Relaxed structures from a DFT study of ZnO (P63mc) with Si on 6.25% of the Zn sites (2.6×10²¹ cm⁻³); periodic array of neutral dopants, at the undoped r2SCAN lattice

They can include metastable forms, forms that only their symmetry keeps from distorting, and reference structures, such as a clean host or a free molecule. Many lattices were held, and may come from another functional.

A doped cell (Zn15SiO16), relaxed in r2SCAN on the undoped crystal's lattice:
{"group": "P3m1", "cell": {"a": 6.471, "c": 10.423}, "sites": [["O", "1b", "1/3", "2/3", 0.4414], ["O", "1b", "1/3", "2/3", 0.9409], ["O", "1c", "2/3", "1/3", 0.1626], ["O", "1c", "2/3", "1/3", 0.6903], ["O", "3d", 0.1662, 0.3324, 0.6924], ["O", "3d", 0.1674, 0.3348, 0.1872], ["O", "3d", 0.3349, 0.1675, 0.4369], ["O", "3d", 0.3892, 0.1946, 0.9495], ["Si", "1c", "2/3", "1/3", 0.0032], ["Zn", "1b", "1/3", "2/3", 0.2527], ["Zn", "1b", "1/3", "2/3", 0.7496], ["Zn", "1c", "2/3", "1/3", 0.5004], ["Zn", "3d", 0.1655, 0.3311, 0.9989], ["Zn", "3d", 0.1665, 0.3329, 0.5006], ["Zn", "3d", 0.3251, 0.1626, 0.2501], ["Zn", "3d", 0.3332, 0.1666, 0.7483]]}
